Relaxed structures: TaW

In TaW, every Ta atom was replaced by Ti or Nb. Each began in the structure of TaW, and the atoms and the lattice relaxed within its symmetry.

TaW (P4/nmm), relaxed in LDA (GPAW):
{"group": "P4/nmm", "origin": 2, "cell": {"a": 3.171, "c": 6.426}, "sites": [["Ta", "2c", 0.25, 0.25, 0.8696], ["W", "2c", 0.25, 0.25, 0.3809]]}

TaW (P4/nmm), relaxed in MS1 (VASP):
{"group": "P4/nmm", "origin": 2, "cell": {"a": 3.194, "c": 6.476}, "sites": [["Ta", "2c", 0.25, 0.25, 0.8694], ["W", "2c", 0.25, 0.25, 0.3809]]}

TaW (P4/nmm), relaxed in rSCAN (VASP):
{"group": "P4/nmm", "origin": 2, "cell": {"a": 3.21, "c": 6.547}, "sites": [["Ta", "2c", 0.25, 0.25, 0.8686], ["W", "2c", 0.25, 0.25, 0.3821]]}

TiW (P4/nmm), relaxed in r2SCAN (VASP):
{"group": "P4/nmm", "origin": 2, "cell": {"a": 3.17, "c": 6.516}, "sites": [["Ti", "2c", 0.25, 0.25, 0.8609], ["W", "2c", 0.25, 0.25, 0.3838]]}

TiW (P4/nmm), relaxed in PBEsol (VASP):
{"group": "P4/nmm", "origin": 2, "cell": {"a": 3.144, "c": 6.438}, "sites": [["Ti", "2c", 0.25, 0.25, 0.8633], ["W", "2c", 0.25, 0.25, 0.3822]]}

TiW (P4/nmm), relaxed in LDA (GPAW):
{"group": "P4/nmm", "origin": 2, "cell": {"a": 3.114, "c": 6.374}, "sites": [["Ti", "2c", 0.25, 0.25, 0.8646], ["W", "2c", 0.25, 0.25, 0.3819]]}

TiW (P4/nmm), relaxed in rSCAN (VASP):
{"group": "P4/nmm", "origin": 2, "cell": {"a": 3.168, "c": 6.515}, "sites": [["Ti", "2c", 0.25, 0.25, 0.8607], ["W", "2c", 0.25, 0.25, 0.3837]]}

NbW (P4/nmm), relaxed in LDA (GPAW):
{"group": "P4/nmm", "origin": 2, "cell": {"a": 3.17, "c": 6.399}, "sites": [["Nb", "2c", 0.25, 0.25, 0.8711], ["W", "2c", 0.25, 0.25, 0.3801]]}

NbW (P4/nmm), relaxed in MS1 (VASP):
{"group": "P4/nmm", "origin": 2, "cell": {"a": 3.201, "c": 6.475}, "sites": [["Nb", "2c", 0.25, 0.25, 0.87], ["W", "2c", 0.25, 0.25, 0.3809]]}

NbW (P4/nmm), relaxed in rSCAN (VASP):
{"group": "P4/nmm", "origin": 2, "cell": {"a": 3.214, "c": 6.499}, "sites": [["Nb", "2c", 0.25, 0.25, 0.8704], ["W", "2c", 0.25, 0.25, 0.3809]]}
